Relaxed structures: HfZrO4

Films of HfZrO4 with (010) faces were cut to different thicknesses. Each has the bulk's composition, and bare surfaces. Indices refer to the conventional cell of the ordered crystal (P21/m). On the tetragonal axes of the simpler crystal in which Zr and Hf aren't told apart, (010) is of the type {100}. The in-plane lattice was held at the bulk's, and all atoms relaxed.

HfZrO4 (P21/m), relaxed in PBE (Quantum ESPRESSO):
{"group": "P2_1/m", "cell": {"a": 5.261, "b": 3.613, "c": 7.222, "beta": 90.03}, "sites": [["Hf", "2e", 0.2517, 0.75, 0.6243], ["O", "2e", 0.0535, 0.75, 0.3759], ["O", "2e", 0.0574, 0.75, 0.8742], ["O", "2e", 0.4442, 0.25, 0.1273], ["O", "2e", 0.4448, 0.25, 0.6229], ["Zr", "2e", 0.2484, 0.75, 0.1259]]}

The (010) surface of HfZrO4 (P21/m), 5.4 Å film, relaxed in PBE (Quantum ESPRESSO):
18
Lattice="7.2221 0 0 -0.0019 5.261 0 0 0 16.6128" pbc="T T F"
O 2.788 0.562 5.761
O 6.569 2.025 6.075
Hf 4.537 1.347 6.585
Zr 1.222 1.522 6.592
O 2.832 2.899 6.626
O 5.652 4.926 6.771
O 1.046 0.149 8.306
O 3.677 0.517 8.306
O 4.829 2.646 8.306
O 0.912 2.797 8.306
Hf 2.756 3.96 8.306
Zr 6.374 3.995 8.306
O 5.652 4.926 9.841
Hf 4.537 1.347 10.028
Zr 1.222 1.522 10.021
O 2.832 2.899 9.986
O 6.569 2.025 10.538
O 2.788 0.562 10.851
